Relaxed structures: HgGa2S2Se2

The amount of As in HgGa2S2Se2 was varied, by putting it in place of one Se atom in cells of 35 and 14 atoms. In each cell the atoms and the lattice relaxed.

HgGa2S2Se2 (C2), relaxed in vdW-DF3-opt2 (Quantum ESPRESSO):
{"group": "C2", "cell": {"a": 7.903, "b": 10.551, "c": 5.607, "beta": 133.64}, "sites": [["Ga", "2a", 0, 0.4972, 0], ["Ga", "2b", 0, 0.2548, 0.5], ["Hg", "2a", 0, 0.999, 0], ["S", "4c", 0.2283, 0.3615, 0.9986], ["Se", "4c", 0.2128, 0.6435, 0.4637]]}

HgGa2S2Se2 (C2), relaxed in optB86b-vdW (VASP):
{"group": "C2", "cell": {"a": 7.916, "b": 10.55, "c": 5.62, "beta": 133.66}, "sites": [["Ga", "2a", 0, 0.4966, 0], ["Ga", "2b", 0, 0.255, 0.5], ["Hg", "2a", 0, 0.9995, 0], ["S", "4c", 0.2275, 0.3616, 0.9972], ["Se", "4c", 0.2129, 0.6433, 0.4626]]}

As substituting for Se in HgGa2S2Se2 (C2), 10% As, spin-polarized, relaxed in r2SCAN (our DFT code):
35
Lattice="7.9863 -5.2431 4.098 -8.0448 -5.3275 -4.093 3.8412 5.3101 -8.2259" pbc="T T T"
S -2.338 -1.489 -8.254
Hg -0.22 0.044 -8.229
Ga 3.804 -0.036 -8.207
S 1.982 -1.416 -8.109
Se -0.226 -3.783 -6.306
Se 3.765 1.495 -6.335
Ga 5.834 2.735 -6.17
Ga 1.863 -2.571 -6.139
Se -4.026 -3.859 -6.032
Se 3.947 -3.795 -5.986
Se -0.003 1.469 -5.994
Se 7.915 1.527 -6.015
S -2.294 -6.733 -4.207
Ga -4.148 -5.366 -4.151
S 9.699 -1.327 -4.164
Hg 3.895 0.003 -4.154
Hg -0.158 -5.288 -4.121
Ga 3.856 -5.321 -4.106
S 1.742 -1.426 -4.149
S 6.075 -1.405 -4.073
Ga -0.061 -0.011 -4.092
Ga 7.865 0.035 -4.105
S 2.02 -6.687 -4.042
S -1.877 -1.395 -4.031
As -3.983 -3.947 -2.18
Se 3.822 -3.78 -2.235
Ga 1.907 -7.851 -2.069
Ga 5.91 -2.565 -2.085
Ga -2.045 -2.501 -2.036
Se -0.02 -3.847 -1.892
S 1.813 -6.715 -0.068
Hg -0.047 -10.52 0
Hg 3.938 -5.221 -0.018
S 2.104 -1.461 0.044
Se 7.866 -3.731 1.891

As substituting for Se in HgGa2S2Se2 (C2), 10% As, spin-polarized, relaxed in PBEsol (our DFT code):
35
Lattice="7.8487 -5.2259 4.0534 -7.914 -5.3158 -4.0405 3.7661 5.3047 -8.1037" pbc="T T T"
S -2.287 -1.503 -8.088
Hg -0.207 0.028 -8.125
Ga 3.731 -0.012 -8.084
S 1.929 -1.427 -8.035
Se -0.282 -3.743 -6.193
Se 3.639 1.522 -6.219
Ga 5.731 2.733 -6.074
Se -3.905 -3.83 -5.961
Ga 1.829 -2.564 -6.048
Se 3.94 -3.759 -5.911
Se 0.038 1.49 -5.92
Se 7.828 1.549 -5.935
S -2.259 -6.718 -4.09
Ga -4.096 -5.316 -4.062
Hg -0.156 -5.289 -4.062
Hg 3.825 -0.004 -4.088
S 1.975 -6.686 -4.025
Ga 3.792 -5.289 -4.034
S -1.856 -1.421 -4.018
S 1.722 -1.44 -4.044
S 5.957 -1.42 -4.046
S 9.535 -1.337 -4.042
Ga -0.066 0 -4.031
Ga 7.724 0.053 -4.033
Se 3.687 -3.739 -2.175
As -4.077 -3.847 -2.119
Ga 1.874 -7.833 -2.037
Ga 5.795 -2.552 -2.034
Ga -2.058 -2.511 -2.007
Se 0.005 -3.811 -1.882
Hg -0.048 -10.519 0
S 1.794 -6.717 -0.02
Hg 3.877 -5.227 -0.014
S 2.066 -1.484 0.001
Se 7.679 -3.694 1.897

As substituting for Se in HgGa2S2Se2 (C2), 10% As, spin-polarized, relaxed in HSE06 (our DFT code):
35
Lattice="8.0062 -5.2748 4.1032 -8.0594 -5.3544 -4.102 3.8484 5.3346 -8.2414" pbc="T T T"
S -2.344 -1.489 -8.286
Hg -0.226 0.019 -8.22
Ga 3.812 -0.04 -8.227
S 1.983 -1.418 -8.118
Se -0.21 -3.82 -6.317
Se 3.784 1.486 -6.343
Ga 1.869 -2.587 -6.156
Ga 5.845 2.745 -6.187
Se -4.048 -3.887 -6.054
Se 3.944 -3.83 -6.006
Se -0.014 1.467 -6.011
Se 7.918 1.517 -6.037
S -2.288 -6.756 -4.233
Ga -4.15 -5.396 -4.168
S 1.754 -1.421 -4.176
S 9.726 -1.327 -4.19
Hg 3.905 0.001 -4.161
Ga 3.863 -5.352 -4.117
Hg -0.156 -5.313 -4.126
S 6.079 -1.402 -4.07
Ga -0.06 -0.012 -4.099
Ga 7.881 0.029 -4.117
S 2.018 -6.712 -4.041
S -1.887 -1.389 -4.028
As -3.949 -4 -2.171
Se 3.848 -3.817 -2.234
Ga 1.911 -7.894 -2.076
Ga 5.925 -2.58 -2.092
Ga -2.034 -2.518 -2.042
Se -0.017 -3.875 -1.902
S 1.823 -6.737 -0.086
Hg -0.044 -10.582 0.002
Hg 3.949 -5.258 -0.019
S 2.103 -1.451 0.055
Se 7.896 -3.77 1.9

As substituting for Se in HgGa2S2Se2 (C2), 25% As, relaxed in r2SCAN (our DFT code):
14
Lattice="0.0353 -5.4042 4.1144 0.1683 5.3618 4.0561 -7.7544 -0.1006 -0.0352" pbc="T T T"
Ga -3.954 -0.068 0.019
As -4.019 1.516 1.886
Ga -5.771 -2.748 2.04
Se -7.6 1.343 2.157
Hg -3.698 0.009 3.876
S -5.824 -1.596 4.023
Ga -7.605 -0.174 4.073
S -5.503 3.77 4.092
S -1.942 3.911 4.056
S -1.644 -1.493 4.188
Se 0.071 1.482 5.964
Ga -1.895 -2.622 6.176
Se -3.595 1.32 6.254
Hg 0.193 -0.031 8.113

As substituting for Se in HgGa2S2Se2 (C2), 25% As, relaxed in PBEsol (our DFT code):
14
Lattice="0.0438 -5.4234 4.0027 0.1692 5.3898 3.958 -7.601 -0.0975 -0.0471" pbc="T T T"
Ga -3.876 -0.08 0.052
As -4.076 1.611 1.827
Ga -5.647 -2.773 1.982
Se -7.373 1.399 2.06
Hg -3.606 0.015 3.731
Ga -7.435 -0.147 3.95
S -5.394 3.754 3.927
S -5.668 -1.594 3.951
S -1.604 -1.502 4.017
S -1.888 3.895 4.017
Se 0.028 1.51 5.839
Ga -1.863 -2.644 6.01
Se -3.45 1.344 6.089
Hg 0.201 -0.061 7.92

As substituting for Se in HgGa2S2Se2 (C2), 25% As, relaxed in vdW-DF3-opt2 (Quantum ESPRESSO):
14
Lattice="0.0488 -5.4548 4.0292 0.1739 5.4136 3.9747 -7.6871 -0.0967 -0.0543" pbc="T T T"
Ga -3.925 -0.084 0.05
As -4.137 1.648 1.817
Ga -5.708 -2.796 1.993
Se -7.456 1.415 2.076
Hg -3.61 0.017 3.709
S -5.451 3.763 3.934
S -5.729 -1.605 3.974
S -1.602 -1.53 4.035
Ga -7.511 -0.158 3.966
S -1.922 3.9 4.06
Se 0.028 1.523 5.864
Ga -1.878 -2.668 6.055
Se -3.481 1.351 6.123
Hg 0.197 -0.067 7.963

As substituting for Se in HgGa2S2Se2 (C2), 25% As, relaxed in optB86b-vdW (VASP):
14
Lattice="0.048 -5.4566 4.0379 0.172 5.415 3.9828 -7.6952 -0.0959 -0.0515" pbc="T T T"
Ga -3.931 -0.092 0.048
As -4.133 1.644 1.813
Ga -5.714 -2.792 2.003
Se -7.47 1.413 2.087
Hg -3.618 0.029 3.72
S -5.737 -1.603 3.982
S -1.605 -1.528 4.049
Ga -7.52 -0.161 3.978
S -5.459 3.762 3.952
S -1.928 3.9 4.06
Se 0.032 1.521 5.874
Ga -1.882 -2.664 6.064
Se -3.491 1.349 6.143
Hg 0.195 -0.065 7.982

As substituting for Se in HgGa2S2Se2 (C2), 25% As, relaxed in HSE06 (our DFT code):
14
Lattice="0.0213 -5.4096 4.1355 0.1529 5.3932 4.1107 -7.7609 -0.0998 -0.0078" pbc="T T T"
Ga -3.943 -0.059 0.02
As -3.943 1.442 1.95
Ga -5.796 -2.731 2.062
Se -7.624 1.336 2.191
Hg -3.786 0.008 4.035
S -5.862 -1.597 4.066
Ga -7.636 -0.154 4.138
S -1.941 3.953 4.066
S -1.676 -1.464 4.224
S -5.522 3.819 4.173
Se 0.053 1.498 6.013
Ga -1.901 -2.582 6.209
Se -3.638 1.36 6.329
Hg -7.584 -0.1 8.17
